Relaxed structures: Zr4CN

Biaxial strain was applied to Zr4CN in the (010) plane. Positive strain is tensile. Indices refer to the conventional cell of the ordered crystal (Cmmm). On the tetragonal axes of the simpler crystal in which C and N aren't told apart, (010) is of the type {110}. The atoms and the rest of the lattice relaxed, so that the only stress is the imposed one.

Zr4CN (Cmmm), relaxed in optB86b-vdW (VASP):
{"group": "Cmmm", "cell": {"a": 7.675, "b": 7.7, "c": 3.339}, "sites": [["C", "2a", 0, 0, 0], ["N", "2c", 0, 0.5, 0.5], ["Zr", "4g", 0.2023, 0.5, 0], ["Zr", "4j", 0, 0.2047, 0.5]]}

Zr4CN (Cmmm), relaxed in TPSS (VASP):
{"group": "Cmmm", "cell": {"a": 7.698, "b": 7.722, "c": 3.349}, "sites": [["C", "2a", 0, 0, 0], ["N", "2c", 0, 0.5, 0.5], ["Zr", "4g", 0.2022, 0.5, 0], ["Zr", "4j", 0, 0.2047, 0.5]]}

Zr4CN (Cmmm), relaxed in HSEsol (our DFT code):
{"group": "Cmmm", "cell": {"a": 7.631, "b": 7.664, "c": 3.316}, "sites": [["C", "2a", 0, 0, 0], ["N", "2c", 0, 0.5, 0.5], ["Zr", "4g", 0.201, 0.5, 0], ["Zr", "4j", 0, 0.2038, 0.5]]}

Zr4CN (Cmmm), -2% biaxial strain in the (010) plane, relaxed in r2SCAN (our DFT code):
{"group": "Cmmm", "cell": {"a": 7.547, "b": 7.823, "c": 3.289}, "sites": [["C", "2a", 0, 0, 0], ["N", "2c", 0, 0.5, 0.5], ["Zr", "4g", 0.2013, 0.5, 0], ["Zr", "4j", 0, 0.2043, 0.5]]}

Zr4CN (Cmmm), -2% biaxial strain in the (010) plane, relaxed in PBEsol (our DFT code):
{"group": "Cmmm", "cell": {"a": 7.481, "b": 7.759, "c": 3.253}, "sites": [["C", "2a", 0, 0, 0], ["N", "2c", 0, 0.5, 0.5], ["Zr", "4g", 0.2016, 0.5, 0], ["Zr", "4j", 0, 0.2051, 0.5]]}

Zr4CN (Cmmm), -2% biaxial strain in the (010) plane, relaxed in optB86b-vdW (VASP):
{"group": "Cmmm", "cell": {"a": 7.521, "b": 7.798, "c": 3.272}, "sites": [["C", "2a", 0, 0, 0], ["N", "2c", 0, 0.5, 0.5], ["Zr", "4g", 0.2019, 0.5, 0], ["Zr", "4j", 0, 0.2052, 0.5]]}

Zr4CN (Cmmm), -2% biaxial strain in the (010) plane, relaxed in TPSS (VASP):
{"group": "Cmmm", "cell": {"a": 7.544, "b": 7.818, "c": 3.282}, "sites": [["C", "2a", 0, 0, 0], ["N", "2c", 0, 0.5, 0.5], ["Zr", "4g", 0.2019, 0.5, 0], ["Zr", "4j", 0, 0.2051, 0.5]]}

Zr4CN (Cmmm), -2% biaxial strain in the (010) plane, relaxed in TM (VASP):
{"group": "Cmmm", "cell": {"a": 7.529, "b": 7.799, "c": 3.276}, "sites": [["C", "2a", 0, 0, 0], ["N", "2c", 0, 0.5, 0.5], ["Zr", "4g", 0.2021, 0.5, 0], ["Zr", "4j", 0, 0.2046, 0.5]]}

Zr4CN (Cmmm), -2% biaxial strain in the (010) plane, relaxed in HSE06 (our DFT code):
{"group": "Cmmm", "cell": {"a": 7.522, "b": 7.8, "c": 3.269}, "sites": [["C", "2a", 0, 0, 0], ["N", "2c", 0, 0.5, 0.5], ["Zr", "4g", 0.2007, 0.5, 0], ["Zr", "4j", 0, 0.2036, 0.5]]}

Zr4CN (Cmmm), -2% biaxial strain in the (010) plane, relaxed in HSEsol (our DFT code):
{"group": "Cmmm", "cell": {"a": 7.478, "b": 7.752, "c": 3.25}, "sites": [["C", "2a", 0, 0, 0], ["N", "2c", 0, 0.5, 0.5], ["Zr", "4g", 0.2007, 0.5, 0], ["Zr", "4j", 0, 0.204, 0.5]]}

Zr4CN (Cmmm), -1% biaxial strain in the (010) plane, relaxed in r2SCAN (our DFT code):
{"group": "Cmmm", "cell": {"a": 7.624, "b": 7.774, "c": 3.323}, "sites": [["C", "2a", 0, 0, 0], ["N", "2c", 0, 0.5, 0.5], ["Zr", "4g", 0.2015, 0.5, 0], ["Zr", "4j", 0, 0.2041, 0.5]]}

Zr4CN (Cmmm), -1% biaxial strain in the (010) plane, relaxed in PBEsol (our DFT code):
{"group": "Cmmm", "cell": {"a": 7.558, "b": 7.711, "c": 3.286}, "sites": [["C", "2a", 0, 0, 0], ["N", "2c", 0, 0.5, 0.5], ["Zr", "4g", 0.2017, 0.5, 0], ["Zr", "4j", 0, 0.2048, 0.5]]}

Zr4CN (Cmmm), -1% biaxial strain in the (010) plane, relaxed in optB86b-vdW (VASP):
{"group": "Cmmm", "cell": {"a": 7.598, "b": 7.749, "c": 3.306}, "sites": [["C", "2a", 0, 0, 0], ["N", "2c", 0, 0.5, 0.5], ["Zr", "4g", 0.202, 0.5, 0], ["Zr", "4j", 0, 0.2049, 0.5]]}

Zr4CN (Cmmm), -1% biaxial strain in the (010) plane, relaxed in TPSS (VASP):
{"group": "Cmmm", "cell": {"a": 7.621, "b": 7.769, "c": 3.316}, "sites": [["C", "2a", 0, 0, 0], ["N", "2c", 0, 0.5, 0.5], ["Zr", "4g", 0.202, 0.5, 0], ["Zr", "4j", 0, 0.2049, 0.5]]}

Zr4CN (Cmmm), -1% biaxial strain in the (010) plane, relaxed in TM (VASP):
{"group": "Cmmm", "cell": {"a": 7.606, "b": 7.751, "c": 3.31}, "sites": [["C", "2a", 0, 0, 0], ["N", "2c", 0, 0.5, 0.5], ["Zr", "4g", 0.2022, 0.5, 0], ["Zr", "4j", 0, 0.2043, 0.5]]}

Zr4CN (Cmmm), -1% biaxial strain in the (010) plane, relaxed in HSE06 (our DFT code):
{"group": "Cmmm", "cell": {"a": 7.599, "b": 7.754, "c": 3.303}, "sites": [["C", "2a", 0, 0, 0], ["N", "2c", 0, 0.5, 0.5], ["Zr", "4g", 0.2008, 0.5, 0], ["Zr", "4j", 0, 0.2035, 0.5]]}

Zr4CN (Cmmm), -1% biaxial strain in the (010) plane, relaxed in HSEsol (our DFT code):
{"group": "Cmmm", "cell": {"a": 7.555, "b": 7.707, "c": 3.283}, "sites": [["C", "2a", 0, 0, 0], ["N", "2c", 0, 0.5, 0.5], ["Zr", "4g", 0.2008, 0.5, 0], ["Zr", "4j", 0, 0.2039, 0.5]]}

Zr4CN (Cmmm), +1% biaxial strain in the (010) plane, relaxed in r2SCAN (our DFT code):
{"group": "Cmmm", "cell": {"a": 7.679, "b": 7.778, "c": 3.39}, "sites": [["C", "2a", 0, 0, 0], ["N", "2c", 0, 0.5, 0.5], ["Zr", "4h", 0.2041, 0, 0.5], ["Zr", "4i", 0, 0.2979, 0]]}

Zr4CN (Cmmm), +1% biaxial strain in the (010) plane, relaxed in PBEsol (our DFT code):
{"group": "Cmmm", "cell": {"a": 7.617, "b": 7.71, "c": 3.353}, "sites": [["C", "2a", 0, 0, 0], ["N", "2c", 0, 0.5, 0.5], ["Zr", "4h", 0.2045, 0, 0.5], ["Zr", "4i", 0, 0.2978, 0]]}

Zr4CN (Cmmm), +1% biaxial strain in the (010) plane, relaxed in optB86b-vdW (VASP):
{"group": "Cmmm", "cell": {"a": 7.653, "b": 7.752, "c": 3.373}, "sites": [["C", "2a", 0, 0, 0], ["N", "2c", 0, 0.5, 0.5], ["Zr", "4h", 0.2046, 0, 0.5], ["Zr", "4i", 0, 0.2974, 0]]}

Zr4CN (Cmmm), +1% biaxial strain in the (010) plane, relaxed in TPSS (VASP):
{"group": "Cmmm", "cell": {"a": 7.675, "b": 7.775, "c": 3.383}, "sites": [["C", "2a", 0, 0, 0], ["N", "2c", 0, 0.5, 0.5], ["Zr", "4h", 0.2046, 0, 0.5], ["Zr", "4i", 0, 0.2974, 0]]}

Zr4CN (Cmmm), +1% biaxial strain in the (010) plane, relaxed in TM (VASP):
{"group": "Cmmm", "cell": {"a": 7.658, "b": 7.759, "c": 3.376}, "sites": [["C", "2a", 0, 0, 0], ["N", "2c", 0, 0.5, 0.5], ["Zr", "4h", 0.2042, 0, 0.5], ["Zr", "4i", 0, 0.2972, 0]]}

Zr4CN (Cmmm), +1% biaxial strain in the (010) plane, relaxed in HSE06 (our DFT code):
{"group": "Cmmm", "cell": {"a": 7.665, "b": 7.753, "c": 3.369}, "sites": [["C", "2a", 0, 0, 0], ["N", "2c", 0, 0.5, 0.5], ["Zr", "4h", 0.2034, 0, 0.5], ["Zr", "4i", 0, 0.2986, 0]]}

Zr4CN (Cmmm), +1% biaxial strain in the (010) plane, relaxed in HSEsol (our DFT code):
{"group": "Cmmm", "cell": {"a": 7.621, "b": 7.707, "c": 3.349}, "sites": [["C", "2a", 0, 0, 0], ["N", "2c", 0, 0.5, 0.5], ["Zr", "4h", 0.2037, 0, 0.5], ["Zr", "4i", 0, 0.2988, 0]]}

Zr4CN (Cmmm), +2% biaxial strain in the (010) plane, relaxed in r2SCAN (our DFT code):
{"group": "Cmmm", "cell": {"a": 7.632, "b": 7.855, "c": 3.423}, "sites": [["C", "2a", 0, 0, 0], ["N", "2c", 0, 0.5, 0.5], ["Zr", "4h", 0.2041, 0, 0.5], ["Zr", "4i", 0, 0.2973, 0]]}

Zr4CN (Cmmm), +2% biaxial strain in the (010) plane, relaxed in PBEsol (our DFT code):
{"group": "Cmmm", "cell": {"a": 7.571, "b": 7.787, "c": 3.386}, "sites": [["C", "2a", 0, 0, 0], ["N", "2c", 0, 0.5, 0.5], ["Zr", "4h", 0.2045, 0, 0.5], ["Zr", "4i", 0, 0.2973, 0]]}

Zr4CN (Cmmm), +2% biaxial strain in the (010) plane, relaxed in optB86b-vdW (VASP):
{"group": "Cmmm", "cell": {"a": 7.606, "b": 7.828, "c": 3.406}, "sites": [["C", "2a", 0, 0, 0], ["N", "2c", 0, 0.5, 0.5], ["Zr", "4h", 0.2046, 0, 0.5], ["Zr", "4i", 0, 0.2969, 0]]}

Zr4CN (Cmmm), +2% biaxial strain in the (010) plane, relaxed in TPSS (VASP):
{"group": "Cmmm", "cell": {"a": 7.629, "b": 7.852, "c": 3.416}, "sites": [["C", "2a", 0, 0, 0], ["N", "2c", 0, 0.5, 0.5], ["Zr", "4h", 0.2046, 0, 0.5], ["Zr", "4i", 0, 0.297, 0]]}

Zr4CN (Cmmm), +2% biaxial strain in the (010) plane, relaxed in TM (VASP):
{"group": "Cmmm", "cell": {"a": 7.613, "b": 7.836, "c": 3.41}, "sites": [["C", "2a", 0, 0, 0], ["N", "2c", 0, 0.5, 0.5], ["Zr", "4h", 0.2041, 0, 0.5], ["Zr", "4i", 0, 0.2967, 0]]}

Zr4CN (Cmmm), +2% biaxial strain in the (010) plane, relaxed in HSE06 (our DFT code):
{"group": "Cmmm", "cell": {"a": 7.621, "b": 7.829, "c": 3.403}, "sites": [["C", "2a", 0, 0, 0], ["N", "2c", 0, 0.5, 0.5], ["Zr", "4h", 0.2035, 0, 0.5], ["Zr", "4i", 0, 0.2981, 0]]}

Zr4CN (Cmmm), +2% biaxial strain in the (010) plane, relaxed in HSEsol (our DFT code):
{"group": "Cmmm", "cell": {"a": 7.577, "b": 7.784, "c": 3.382}, "sites": [["C", "2a", 0, 0, 0], ["N", "2c", 0, 0.5, 0.5], ["Zr", "4h", 0.2037, 0, 0.5], ["Zr", "4i", 0, 0.2983, 0]]}

Zr4CN (Cmmm), +2% biaxial strain in the (010) plane, other dimensions held, relaxed in r2SCAN (our DFT code):
{"group": "Cmmm", "cell": {"a": 7.726, "b": 7.855, "c": 3.423}, "sites": [["C", "2a", 0, 0, 0], ["N", "2c", 0, 0.5, 0.5], ["Zr", "4h", 0.2037, 0, 0.5], ["Zr", "4i", 0, 0.2981, 0]]}

Zr4CN (Cmmm), +2% biaxial strain in the (010) plane, other dimensions held, relaxed in PBEsol (our DFT code):
{"group": "Cmmm", "cell": {"a": 7.663, "b": 7.787, "c": 3.386}, "sites": [["C", "2a", 0, 0, 0], ["N", "2c", 0, 0.5, 0.5], ["Zr", "4h", 0.2041, 0, 0.5], ["Zr", "4i", 0, 0.298, 0]]}

Zr4CN (Cmmm), +2% biaxial strain in the (010) plane, other dimensions held, relaxed in optB86b-vdW (VASP):
{"group": "Cmmm", "cell": {"a": 7.7, "b": 7.828, "c": 3.406}, "sites": [["C", "2a", 0, 0, 0], ["N", "2c", 0, 0.5, 0.5], ["Zr", "4h", 0.2042, 0, 0.5], ["Zr", "4i", 0, 0.2976, 0]]}

Zr4CN (Cmmm), +2% biaxial strain in the (010) plane, other dimensions held, relaxed in TPSS (VASP):
{"group": "Cmmm", "cell": {"a": 7.722, "b": 7.852, "c": 3.416}, "sites": [["C", "2a", 0, 0, 0], ["N", "2c", 0, 0.5, 0.5], ["Zr", "4h", 0.2042, 0, 0.5], ["Zr", "4i", 0, 0.2977, 0]]}

Zr4CN (Cmmm), +2% biaxial strain in the (010) plane, other dimensions held, relaxed in TM (VASP):
{"group": "Cmmm", "cell": {"a": 7.704, "b": 7.836, "c": 3.41}, "sites": [["C", "2a", 0, 0, 0], ["N", "2c", 0, 0.5, 0.5], ["Zr", "4h", 0.2038, 0, 0.5], ["Zr", "4i", 0, 0.2973, 0]]}

Zr4CN (Cmmm), +2% biaxial strain in the (010) plane, other dimensions held, relaxed in HSE06 (our DFT code):
{"group": "Cmmm", "cell": {"a": 7.709, "b": 7.829, "c": 3.403}, "sites": [["C", "2a", 0, 0, 0], ["N", "2c", 0, 0.5, 0.5], ["Zr", "4h", 0.203, 0, 0.5], ["Zr", "4i", 0, 0.2988, 0]]}

Zr4CN (Cmmm), +2% biaxial strain in the (010) plane, other dimensions held, relaxed in HSEsol (our DFT code):
{"group": "Cmmm", "cell": {"a": 7.664, "b": 7.784, "c": 3.382}, "sites": [["C", "2a", 0, 0, 0], ["N", "2c", 0, 0.5, 0.5], ["Zr", "4h", 0.2033, 0, 0.5], ["Zr", "4i", 0, 0.299, 0]]}
